AuCdSi (Fmmm)

This crystal was derived from CuCdSi (Fmmm; itself made from Al2Cu by substitution) by replacing Cu by Au.

PBEsol: plane-wave DFT (VASP), gave the structure

Computing times, on virtual CPUs of a shared server
Method | k-points | One run
PBEsol (VASP) | 10×10×10 | 5 min on 1 CPU
One run is the wall time to compute the 6-atom cell from scratch, at fixed geometry with those k-points, plus any analysis of its bands, orbitals and charges, which differs between methods.

A machine-learned potential finds that this structure, once disturbed, distorts and gains at least 91 meV per atom. The density of states is a broadened average over interpolated bands, and can be 20% or more from the value at the Fermi level itself.

The crystal is orthorhombic (Fmmm). Its primitive cell in extended XYZ format, in Å:
6
Lattice="0 4.1356 4.7819 2.7901 0 4.7819 2.7901 4.1356 0" pbc="T T T"
Si 2.79 4.136 3.49
Si 2.79 4.136 6.074
Au 1.395 2.068 2.391
Au 4.185 6.203 7.173
Cd 2.79 1.357 4.782
Cd 2.79 6.914 4.782

In PBEsol it is unstable against its elements.

Method | Formation energy (eV/atom) | Volume per atom (Å³) | Density of states at E_F (states/eV per atom)
PBEsol | 0.129 | 18.39 | 0.38

It has no band gap in PBEsol. The machine-learned potential MACE-MPA-0 has no result, as it relaxes the parent to another structure.